Relaxed structures: MoSiO4

The amount of F in MoSiO4 was varied, by putting it in place of one O atom (next to 1 Si) in cells of 24, 12 and 6 atoms. In each cell the atoms and the lattice relaxed.

F substituting for O (next to 1 Si) in MoSiO4 (Cmmm), 6.25% F, relaxed in PBEsol (VASP) (doubtful: the cells may differ in a second way, such as a distortion that only some of them made, so their differences needn't come from the stated change):
{"group": "Imm2", "cell": {"a": 6.355, "b": 10.806, "c": 6.635}, "sites": [["F", "2b", 0, 0.5, 0.7085], ["Mo", "4d", 0, 0.1343, 0.4982], ["Mo", "4d", 0, 0.3552, 0.4946], ["O", "2a", 0, 0, 0.28], ["O", "2a", 0, 0, 0.7164], ["O", "2b", 0, 0.5, 0.2942], ["O", "4d", 0, 0.2483, 0.2607], ["O", "4d", 0, 0.2495, 0.7342], ["O", "8e", 0.1805, 0.3781, 0.0003], ["O", "8e", 0.1841, 0.1262, 0.9986], ["Si", "2a", 0, 0, 0.9985], ["Si", "2b", 0, 0.5, 0.0389], ["Si", "4d", 0, 0.251, 0.9964]]}

F substituting for O (next to 1 Si) in MoSiO4 (Cmmm), 12.5% F, relaxed in PBEsol (VASP) (doubtful: the cells may differ in a second way, such as a distortion that only some of them made, so their differences needn't come from the stated change):
12
Lattice="-3.1849 -3.376 -2.7078 -3.1849 3.376 -2.7078 3.1849 3.376 -2.7078" pbc="T T T"
O -2.041 3.371 -6.722
F -3.185 1.359 -5.416
Mo 0 3.323 -4.245
O -2.041 3.371 -4.109
O -1.144 -0.005 -4.014
Mo -3.185 -0.053 -3.879
O -3.185 -1.629 -2.708
Si 0 0.289 -2.708
O -3.185 1.56 -2.708
O 0 1.979 -2.708
Si -3.185 3.317 -2.708
O -1.144 -0.005 -1.401

F substituting for O (next to 1 Si) in MoSiO4 (Cmmm), 25% F, relaxed in PBEsol (VASP):
6
Lattice="0 0 -2.6282 -3.2091 -3.4932 0 -3.2091 3.4932 0" pbc="T T T"
Mo -3.209 -0.118 -1.314
O -5.272 -0.013 -1.314
O -1.146 -0.013 -1.314
Si -3.209 -3.337 0
O -3.209 -1.606 0
F -3.209 1.594 0
